Relaxed structures: TaWC2

In TaWC2, every Ta atom was replaced by V, Zr, Nb or Hf. Each began in the structure of TaWC2, and the atoms and the lattice relaxed within its symmetry.

TaWC2 (Pmm2), relaxed in revTPSS (VASP):
{"group": "Pmm2", "cell": {"a": 2.856, "b": 2.958, "c": 5.129}, "sites": [["C", "1c", 0.5, 0, 0.3411], ["C", "1d", 0.5, 0.5, 0.8247], ["Ta", "1a", 0, 0, 0.9989], ["W", "1b", 0, 0.5, 0.5019]]}

VWC2 (Pmm2), relaxed in revTPSS (VASP):
{"group": "Pmm2", "cell": {"a": 2.77, "b": 2.854, "c": 4.94}, "sites": [["C", "1c", 0.5, 0, 0.327], ["C", "1d", 0.5, 0.5, 0.839], ["V", "1a", 0, 0, 0.998], ["W", "1b", 0, 0.5, 0.5027]]}

ZrWC2 (Pmm2), relaxed in PBE (VASP):
{"group": "Pmm2", "cell": {"a": 2.879, "b": 3.074, "c": 5.398}, "sites": [["C", "1c", 0.5, 0, 0.3623], ["C", "1d", 0.5, 0.5, 0.8042], ["W", "1b", 0, 0.5, 0.5056], ["Zr", "1a", 0, 0, 0.9946]]}

ZrWC2 (Pmm2), relaxed in revTPSS (VASP):
{"group": "Pmm2", "cell": {"a": 2.87, "b": 3.05, "c": 5.356}, "sites": [["C", "1c", 0.5, 0, 0.3629], ["C", "1d", 0.5, 0.5, 0.804], ["W", "1b", 0, 0.5, 0.505], ["Zr", "1a", 0, 0, 0.9949]]}

NbWC2 (Pmm2), relaxed in PBE (VASP):
{"group": "Pmm2", "cell": {"a": 2.862, "b": 2.98, "c": 5.186}, "sites": [["C", "1c", 0.5, 0, 0.3425], ["C", "1d", 0.5, 0.5, 0.8228], ["Nb", "1a", 0, 0, 0.9985], ["W", "1b", 0, 0.5, 0.5029]]}

NbWC2 (Pmm2), relaxed in revTPSS (VASP):
{"group": "Pmm2", "cell": {"a": 2.863, "b": 2.961, "c": 5.164}, "sites": [["C", "1c", 0.5, 0, 0.3451], ["C", "1d", 0.5, 0.5, 0.8199], ["Nb", "1a", 0, 0, 0.9987], ["W", "1b", 0, 0.5, 0.5029]]}

HfWC2 (Pmm2), relaxed in r2SCAN (VASP):
{"group": "Pmm2", "cell": {"a": 2.859, "b": 3.058, "c": 5.327}, "sites": [["C", "1c", 0.5, 0, 0.3561], ["C", "1d", 0.5, 0.5, 0.8116], ["Hf", "1a", 0, 0, 0.993], ["W", "1b", 0, 0.5, 0.5059]]}

HfWC2 (Pmm2), relaxed in PBE (VASP):
{"group": "Pmm2", "cell": {"a": 2.872, "b": 3.064, "c": 5.341}, "sites": [["C", "1c", 0.5, 0, 0.3577], ["C", "1d", 0.5, 0.5, 0.8098], ["Hf", "1a", 0, 0, 0.9944], ["W", "1b", 0, 0.5, 0.5048]]}

HfWC2 (Pmm2), relaxed in revTPSS (VASP):
{"group": "Pmm2", "cell": {"a": 2.86, "b": 3.036, "c": 5.292}, "sites": [["C", "1c", 0.5, 0, 0.3577], ["C", "1d", 0.5, 0.5, 0.8101], ["Hf", "1a", 0, 0, 0.9947], ["W", "1b", 0, 0.5, 0.5042]]}

HfWC2 (Pmm2), held on the lattice of TaWC2, relaxed in r2SCAN (VASP):
{"group": "Pmm2", "cell": {"a": 2.857, "b": 2.979, "c": 5.16}, "sites": [["C", "1c", 0.5, 0, 0.3548], ["C", "1d", 0.5, 0.5, 0.8134], ["Hf", "1a", 0, 0, 0.9946], ["W", "1b", 0, 0.5, 0.5038]]}

HfWC2 (Pmm2), held on the lattice of TaWC2, relaxed in PBE (VASP):
{"group": "Pmm2", "cell": {"a": 2.867, "b": 2.985, "c": 5.173}, "sites": [["C", "1c", 0.5, 0, 0.3561], ["C", "1d", 0.5, 0.5, 0.8119], ["Hf", "1a", 0, 0, 0.9957], ["W", "1b", 0, 0.5, 0.503]]}

HfWC2 (Pmm2), held on the lattice of TaWC2, relaxed in revTPSS (VASP):
{"group": "Pmm2", "cell": {"a": 2.856, "b": 2.958, "c": 5.129}, "sites": [["C", "1c", 0.5, 0, 0.356], ["C", "1d", 0.5, 0.5, 0.8124], ["Hf", "1a", 0, 0, 0.9958], ["W", "1b", 0, 0.5, 0.5025]]}
